Relaxed structures: Y2Co3Ge

Films of Y2Co3Ge with (10-10) faces were cut to different thicknesses. Each has the bulk's composition, and bare surfaces. Indices refer to the conventional cell of the ordered crystal (P63/mmc). The in-plane lattice was held at the bulk's, and all atoms relaxed.

The (10-10) surface of Y2Co3Ge (P63/mmc), 4.5 Å film, spin-polarized, relaxed in r2SCAN:
12
Lattice="5.2166 0 0 0 7.8725 0 0 0 16.0824" pbc="T T F"
Y 0 0.176 6.343
Y 0 3.76 6.343
Co 2.608 1.968 6.517
Co 1.103 5.904 7.868
Co 4.114 5.904 7.868
Ge 2.608 0 8.041
Ge 2.608 3.936 8.041
Co 1.103 1.968 8.215
Co 4.114 1.968 8.215
Co 2.608 5.904 9.565
Y 0 4.112 9.739
Y 0 7.696 9.739

The (10-10) surface of Y2Co3Ge (P63/mmc), 4.5 Å film, spin-polarized, relaxed in PBEsol:
12
Lattice="5.17 0 0 0 7.8224 0 0 0 16.0824" pbc="T T F"
Y 0 0.189 6.397
Y 0 3.722 6.397
Co 2.585 1.956 6.505
Co 1.165 5.867 7.82
Co 4.006 5.867 7.82
Ge 2.585 0 8.041
Ge 2.585 3.911 8.041
Co 1.165 1.956 8.263
Co 4.006 1.956 8.263
Co 2.585 5.867 9.578
Y 0 4.101 9.686
Y 0 7.633 9.686

The (10-10) surface of Y2Co3Ge (P63/mmc), 9.0 Å film, spin-polarized, relaxed in r2SCAN:
24
Lattice="5.2166 0 0 0 7.8725 0 0 0 20.5598" pbc="T T F"
Y 0 0.292 6.277
Y 0 3.644 6.277
Co 2.608 1.968 6.67
Co 1.134 5.904 7.446
Co 4.082 5.904 7.446
Ge 2.608 4.036 7.905
Ge 2.608 7.773 7.905
Co 1.199 1.968 8.68
Co 4.018 1.968 8.68
Y 0 4.43 9.532
Y 0 7.379 9.532
Co 2.608 5.904 9.735
Co 0 1.968 10.825
Y 2.608 0.494 11.028
Y 2.608 3.442 11.028
Co 1.409 5.904 11.879
Co 3.807 5.904 11.879
Ge 0 0.1 12.655
Ge 0 3.837 12.655
Co 1.474 1.968 13.114
Co 3.743 1.968 13.114
Co 0 5.904 13.89
Y 2.608 4.229 14.282
Y 2.608 7.58 14.282

The (10-10) surface of Y2Co3Ge (P63/mmc), 9.0 Å film, spin-polarized, relaxed in PBEsol:
24
Lattice="5.17 0 0 0 7.8224 0 0 0 20.5598" pbc="T T F"
Y 0 0.269 6.398
Y 0 3.642 6.398
Co 2.585 1.956 6.741
Co 1.188 5.867 7.562
Co 3.982 5.867 7.562
Ge 2.585 3.989 7.948
Ge 2.585 7.745 7.948
Co 1.206 1.956 8.637
Co 3.964 1.956 8.637
Y 0 4.385 9.573
Y 0 7.348 9.573
Co 2.585 5.867 9.676
Co 0 1.956 10.884
Y 2.585 0.474 10.987
Y 2.585 3.437 10.987
Co 1.379 5.867 11.923
Co 3.791 5.867 11.923
Ge 0 0.078 12.611
Ge 0 3.833 12.611
Co 1.397 1.956 12.998
Co 3.773 1.956 12.998
Co 0 5.867 13.819
Y 2.585 4.18 14.161
Y 2.585 7.554 14.161

The (10-10) surface of Y2Co3Ge (P63/mmc), 13.4 Å film, spin-polarized, relaxed in r2SCAN:
36
Lattice="5.2166 0 0 0 7.8725 0 0 0 25.0371" pbc="T T F"
Y 0 0.3 6.242
Y 0 3.636 6.242
Co 2.608 1.968 6.652
Co 1.142 5.904 7.38
Co 4.074 5.904 7.38
Ge 2.608 4.039 7.901
Ge 2.608 7.77 7.901
Co 1.195 1.968 8.664
Co 4.021 1.968 8.664
Y 0 4.424 9.482
Y 0 7.384 9.482
Co 2.608 5.904 9.738
Co 0 1.968 10.879
Y 2.608 0.532 11.001
Y 2.608 3.404 11.001
Co 1.335 5.904 11.74
Co 3.882 5.904 11.74
Ge 0 0 12.519
Ge 0 3.936 12.519
Co 1.335 1.968 13.297
Co 3.882 1.968 13.297
Y 2.608 4.469 14.036
Y 2.608 7.34 14.036
Co 0 5.904 14.158
Co 2.608 1.968 15.299
Y 0 0.488 15.555
Y 0 3.448 15.555
Co 1.195 5.904 16.373
Co 4.021 5.904 16.373
Ge 2.608 0.103 17.136
Ge 2.608 3.834 17.136
Co 1.142 1.968 17.657
Co 4.074 1.968 17.657
Co 2.608 5.904 18.385
Y 0 4.236 18.796
Y 0 7.572 18.796

The (10-10) surface of Y2Co3Ge (P63/mmc), 13.4 Å film, spin-polarized, relaxed in PBEsol:
36
Lattice="5.17 0 0 0 7.8224 0 0 0 25.0371" pbc="T T F"
Y 0 0.274 6.39
Y 0 3.637 6.39
Co 2.585 1.956 6.762
Co 1.187 5.867 7.535
Co 3.983 5.867 7.535
Ge 2.585 3.99 7.959
Ge 2.585 7.744 7.959
Co 1.2 1.956 8.666
Co 3.97 1.956 8.666
Y 0 4.381 9.552
Y 0 7.353 9.552
Co 2.585 5.867 9.67
Y 2.585 0.507 11.012
Co 0 1.956 10.955
Y 2.585 3.404 11.012
Co 1.327 5.867 11.787
Co 3.843 5.867 11.787
Ge 0 0 12.519
Ge 0 3.911 12.519
Co 1.327 1.956 13.25
Co 3.843 1.956 13.25
Y 2.585 4.418 14.025
Y 2.585 7.315 14.025
Co 0 5.867 14.082
Co 2.585 1.956 15.367
Y 0 0.47 15.485
Y 0 3.442 15.485
Co 1.2 5.867 16.372
Co 3.97 5.867 16.372
Ge 2.585 0.079 17.079
Ge 2.585 3.833 17.079
Co 1.187 1.956 17.502
Co 3.983 1.956 17.502
Co 2.585 5.867 18.275
Y 0 4.185 18.647
Y 0 7.548 18.647
